Tetragonal Mg4BiSe2Cl from first principles

Mg4BiSe2Cl was derived from Ca4AsSe2Cl (I4/mmm) by replacing As by Bi, then replacing Ca by Mg.

Structure relaxed by r2SCAN in the program VASP. Also run on that structure: the hybrid HSE06 (VASP). Relaxed separately: PBEsol (VASP) and the machine-learned potential MACE-MPA-0.

Computing times, on virtual CPUs of a shared AMD EPYC server
Method | k-points | One run
r2SCAN (VASP) | 8×8×8 | not given
r2SCAN (GPAW) | 8×8×8 | 6.7 min on 8 CPUs
PBEsol (VASP) | 8×8×8 | not given
rSCAN (VASP) | 8×8×8 | not given
SCAN+rVV10 (VASP) | 8×8×8 | not given
DD-RSH-CAM (VASP) | 5×5×5 | not given
HSE06 (VASP) | 5×5×5 | not given
MACE-MPA-0 | n/a | under 1 s on 1 CPU
One run is the wall time to compute the 8-atom cell from scratch, at fixed geometry with those k-points, plus any analysis of its bands, orbitals and charges, which differs between methods. One run of DD-RSH-CAM (VASP) leaves out the run for its permittivity.

A machine-learned potential finds that this structure, once disturbed, distorts and gains at least 43 meV per atom. Spin-orbit coupling is left out of the properties listed below, though the crystal holds Bi.

The crystal is tetragonal (I4/mmm). Its primitive cell in extended XYZ format, in Å:
8
Lattice="-2.8001 2.8001 5.7133 2.8001 -2.8001 5.7133 2.8001 2.8001 -5.7133" pbc="T T T"
Cl 0 0 5.713
Mg 0 2.8 0
Mg 2.8 0 0
Mg 0 0 2.84
Mg 0 0 8.586
Bi 0 0 0
Se 0 2.8 2.857
Se 2.8 0 2.857

Band gap (eV): r2SCAN gives 1.31, HSE06 gives 1.42, PBEsol gives 0.74
Formation energy (eV/atom): r2SCAN gives −1.097, PBEsol gives −0.950, MACE-MPA-0 gives −0.896
Volume per atom (Å³): r2SCAN gives 22.40, PBEsol gives 22.10, MACE-MPA-0 gives 23.06
Bulk modulus (GPa): MACE-MPA-0 gives 46
Harmonic-mean electron mass (m_e): r2SCAN gives 0.308, PBEsol gives 0.283
Harmonic-mean hole mass (m_e): r2SCAN gives 0.47, PBEsol gives 0.43

In r2SCAN the gap is indirect; the valence edge is mainly Bi p and Se p; the conduction edge is mainly Mg s.

At 0 K, MACE-MPA-0 finds no imaginary vibration in a supercell of 64 atoms.